Relaxed structures: Nb4AsP3

In Nb4AsP3, a fraction x of the Nb atoms was replaced by Ta. Every composition used one cell of 8 atoms with 4 of these sites, and the atoms and the lattice relaxed.

Nb4AsP3 (Cm), relaxed in r2SCAN (VASP):
{"group": "Cm", "cell": {"a": 12.007, "b": 3.352, "c": 6.763, "beta": 106.34}, "sites": [["As", "2a", 0.0811, 0, 0.5406], ["Nb", "2a", 0.2514, 0, 0.8791], ["Nb", "2a", 0.2524, 0, 0.3728], ["Nb", "2a", 0.4975, 0, 0.7576], ["Nb", "2a", 0.4984, 0, 0.2404], ["P", "2a", 0.0844, 0, 0.0422], ["P", "2a", 0.3319, 0.5, 0.6669], ["P", "2a", 0.3333, 0.5, 0.1657]]}

TaNb3AsP3 (Cm), relaxed in r2SCAN (VASP):
{"group": "Cm", "cell": {"a": 11.999, "b": 3.353, "c": 6.751, "beta": 106.35}, "sites": [["As", "2a", 0.419, 0.5, 0.4595], ["Nb", "2a", 0.0028, 0.5, 0.2425], ["Nb", "2a", 0.2475, 0.5, 0.6268], ["Nb", "2a", 0.2486, 0.5, 0.1212], ["P", "2a", 0.166, 0, 0.8339], ["P", "2a", 0.1683, 0, 0.333], ["P", "2a", 0.4156, 0.5, 0.9574], ["Ta", "2a", 0.0016, 0.5, 0.7605]]}

TaNb3AsP3 (Cm), relaxed in PBE (VASP):
{"group": "Cm", "cell": {"a": 11.988, "b": 3.363, "c": 6.776, "beta": 106.43}, "sites": [["As", "2a", 0.4192, 0.5, 0.4593], ["Nb", "2a", 0.0028, 0.5, 0.2419], ["Nb", "2a", 0.2471, 0.5, 0.6267], ["Nb", "2a", 0.2484, 0.5, 0.121], ["P", "2a", 0.1665, 0, 0.8341], ["P", "2a", 0.1685, 0, 0.333], ["P", "2a", 0.4154, 0.5, 0.9577], ["Ta", "2a", 0.0016, 0.5, 0.7611]]}

Ta2Nb2AsP3 (Cm), relaxed in r2SCAN (VASP):
{"group": "Cm", "cell": {"a": 11.987, "b": 3.347, "c": 6.749, "beta": 106.36}, "sites": [["As", "2a", 0.4185, 0.5, 0.4591], ["Nb", "2a", 0.0018, 0.5, 0.7592], ["Nb", "2a", 0.2484, 0.5, 0.1205], ["P", "2a", 0.167, 0, 0.8339], ["P", "2a", 0.1676, 0, 0.3336], ["P", "2a", 0.4157, 0.5, 0.9581], ["Ta", "2a", 0.0026, 0.5, 0.2424], ["Ta", "2a", 0.2479, 0.5, 0.6279]]}

Ta2Nb2AsP3 (Cm), relaxed in PBE (VASP):
{"group": "Cm", "cell": {"a": 11.985, "b": 3.358, "c": 6.777, "beta": 106.43}, "sites": [["As", "2a", 0.4189, 0.5, 0.4594], ["Nb", "2a", 0.0017, 0.5, 0.7598], ["Nb", "2a", 0.2483, 0.5, 0.1204], ["P", "2a", 0.1669, 0, 0.8345], ["P", "2a", 0.1681, 0, 0.3333], ["P", "2a", 0.4156, 0.5, 0.9578], ["Ta", "2a", 0.0027, 0.5, 0.2417], ["Ta", "2a", 0.2474, 0.5, 0.6278]]}

Ta3NbAsP3 (Cm), relaxed in PBE (VASP):
{"group": "Cm", "cell": {"a": 11.986, "b": 3.36, "c": 6.766, "beta": 106.41}, "sites": [["As", "2a", 0.4188, 0.5, 0.4592], ["Nb", "2a", 0.2483, 0.5, 0.1206], ["P", "2a", 0.1666, 0, 0.8343], ["P", "2a", 0.1682, 0, 0.3332], ["P", "2a", 0.4155, 0.5, 0.9577], ["Ta", "2a", 0.0018, 0.5, 0.7606], ["Ta", "2a", 0.0029, 0.5, 0.2418], ["Ta", "2a", 0.2474, 0.5, 0.6274]]}

Ta4AsP3 (Cm), relaxed in r2SCAN (VASP):
{"group": "Cm", "cell": {"a": 11.966, "b": 3.342, "c": 6.735, "beta": 106.33}, "sites": [["As", "2a", 0.0813, 0, 0.5407], ["P", "2a", 0.0847, 0, 0.0424], ["P", "2a", 0.3321, 0.5, 0.6669], ["P", "2a", 0.3334, 0.5, 0.1658], ["Ta", "2a", 0.2514, 0, 0.8792], ["Ta", "2a", 0.2523, 0, 0.3726], ["Ta", "2a", 0.4972, 0, 0.7581], ["Ta", "2a", 0.4981, 0, 0.2397]]}
